Relaxed structures: Ti3Ru4Ni2Al3

In Ti3Ru4Ni2Al3, every Ni atom was replaced by Ir or Pt. Each began in the structure of Ti3Ru4Ni2Al3, and the atoms and the lattice relaxed within its symmetry.

Ti3Ru4Ni2Al3 (P-3m1), spin-polarized, relaxed in PBEsol (VASP):
{"group": "P-3m1", "cell": {"a": 4.221, "c": 10.328}, "sites": [["Al", "1a", 0, 0, 0], ["Al", "2d", "1/3", "2/3", 0.6678], ["Ni", "2d", "1/3", "2/3", 0.9166], ["Ru", "2c", 0, 0, 0.2428], ["Ru", "2d", "1/3", "2/3", 0.413], ["Ti", "1b", 0, 0, 0.5], ["Ti", "2d", "1/3", "2/3", 0.1663]]}

Ti3Ru4Ir2Al3 (P-3m1), held on the lattice of Ti3Ru4Ni2Al3, relaxed in PBEsol (VASP):
{"group": "P-3m1", "cell": {"a": 4.221, "c": 10.328}, "sites": [["Al", "1a", 0, 0, 0], ["Al", "2d", "1/3", "2/3", 0.665], ["Ir", "2d", "1/3", "2/3", 0.9174], ["Ru", "2c", 0, 0, 0.2483], ["Ru", "2d", "1/3", "2/3", 0.4164], ["Ti", "1b", 0, 0, 0.5], ["Ti", "2d", "1/3", "2/3", 0.1729]]}
